Relaxed structures: NaNO2

In NaNO2, one N atom in 8 was replaced by C, S or Se. All runs used one cell of 32 atoms, in which the atoms and the lattice relaxed.

C substituting for N in NaNO2 (Imm2), 1 in 8, spin-polarized, relaxed in PBEsol (VASP):
{"group": "Fmm2", "cell": {"a": 10.828, "b": 14.183, "c": 11.09}, "sites": [["C", "4a", 0, 0, 0.2486], ["N", "4a", 0, 0, 0.7319], ["N", "8c", 0, 0.2496, 0.7338], ["N", "16e", 0.2492, 0.1247, 0.9834], ["Na", "4a", 0, 0, 0.5054], ["Na", "4a", 0, 0, 0.9962], ["Na", "8c", 0, 0.2496, 0.503], ["Na", "16e", 0.2497, 0.1252, 0.2528], ["O", "8d", 0.0983, 0, 0.7937], ["O", "8d", 0.1052, 0, 0.294], ["O", "16e", 0.0983, 0.2497, 0.7958], ["O", "16e", 0.151, 0.1252, 0.0455], ["O", "16e", 0.1524, 0.1242, 0.5452]]}

S substituting for N in NaNO2 (Imm2), 1 in 8, spin-polarized, relaxed in PBEsol (VASP):
{"group": "Fmm2", "cell": {"a": 10.921, "b": 14.045, "c": 11.238}, "sites": [["N", "4a", 0, 0, 0.7233], ["N", "8c", 0, 0.2455, 0.2363], ["N", "16e", 0.2491, 0.1263, 0.9854], ["Na", "4a", 0, 0, 0.5014], ["Na", "4a", 0, 0, 0.9775], ["Na", "8c", 0, 0.2484, 0.0053], ["Na", "16e", 0.2485, 0.1269, 0.7552], ["O", "8d", 0.0975, 0, 0.7844], ["O", "8d", 0.1138, 0, 0.3069], ["O", "16e", 0.0975, 0.2487, 0.2975], ["O", "16e", 0.1508, 0.1213, 0.0453], ["O", "16e", 0.1544, 0.1284, 0.5478], ["S", "4a", 0, 0, 0.2292]]}

Se substituting for N in NaNO2 (Imm2), 1 in 8, spin-polarized, relaxed in PBEsol (VASP):
{"group": "Fmm2", "cell": {"a": 10.959, "b": 14.053, "c": 11.331}, "sites": [["N", "4a", 0, 0, 0.7156], ["N", "8c", 0, 0.2452, 0.2379], ["N", "16e", 0.2471, 0.128, 0.9869], ["Na", "4a", 0, 0, 0.4969], ["Na", "4a", 0, 0, 0.9648], ["Na", "8c", 0, 0.2483, 0.0065], ["Na", "16e", 0.248, 0.1271, 0.7576], ["O", "8d", 0.0971, 0, 0.7761], ["O", "8d", 0.1225, 0, 0.315], ["O", "16e", 0.0971, 0.249, 0.2986], ["O", "16e", 0.1481, 0.118, 0.0442], ["O", "16e", 0.1583, 0.1325, 0.5504], ["Se", "4a", 0, 0, 0.2232]]}
